Computed properties of Ag2SnBr6 (Fm-3m)

This crystal was built from K2SnBr6 (Fm-3m) by replacing K by Ag.

Method
PBEsol: plane-wave DFT (VASP), gave the structure
HSE06@PBE: hybrid DFT (GPAW), at the PBEsol geometry
PET-OMat-S+D3(BJ): machine-learned potential, relaxed for itself
r2SCAN: meta-GGA DFT (GPAW), relaxed for itself

Computing times, on virtual CPUs of a shared server
Method | k-points | One run
PBEsol (VASP) | 4×4×4 | not given
r2SCAN (GPAW) | 4×4×4 | 1.7 min on 2 CPUs
HSE06@PBE (GPAW) | 2×2×2 | 1.9 min on 2 CPUs
PET-OMat-S+D3(BJ) | n/a | under 1 s on 1 CPU
One run is the wall time to compute the 9-atom cell from scratch, at fixed geometry with those k-points, plus any analysis of its bands, orbitals and charges, which differs between methods.

A machine-learned potential finds that this structure, once disturbed, distorts and gains at least 251 meV per atom. The formation energy's elemental references include the Br2 molecule.

Properties
Property | Method and value
Band gap (eV) | PBEsol gives 0.43, HSE06@PBE gives 1.57, r2SCAN gives 1.13
Formation energy (eV/atom) | PBEsol gives −0.313, PET-OMat-S+D3(BJ) gives −0.482, r2SCAN gives −0.490
Volume per atom (Å³) | PBEsol gives 28.68, PET-OMat-S+D3(BJ) gives 29.30, r2SCAN gives 29.94
Harmonic-mean electron mass (m_e) | PBEsol gives 0.456, r2SCAN gives 0.478
Harmonic-mean hole mass (m_e) | PBEsol gives 0.97
Highest TO phonon at Γ (cm⁻¹) | PBEsol gives 230, PET-OMat-S+D3(BJ) gives 226

In PBEsol the gap is indirect; the valence edge is mainly Br p; the conduction edge is mainly Ag s, Sn s and Br p.

Stability
At 0 K, PBEsol finds it unstable, with imaginary vibration at the zone centre (down to 97i cm⁻¹).

Structure
data_Ag2SnBr6
_symmetry_space_group_name_H-M 'Fm-3m'
_symmetry_Int_Tables_number 225
_cell_length_a 10.107
_cell_length_b 10.107
_cell_length_c 10.107
_cell_angle_alpha 90
_cell_angle_beta 90
_cell_angle_gamma 90
loop_
_atom_site_label
_atom_site_fract_x
_atom_site_fract_y
_atom_site_fract_z
Ag1 0.25 0.25 0.25
Br1 0 0 0.2549
Sn1 0 0 0

Sn has 6 Br at 2.58 Å.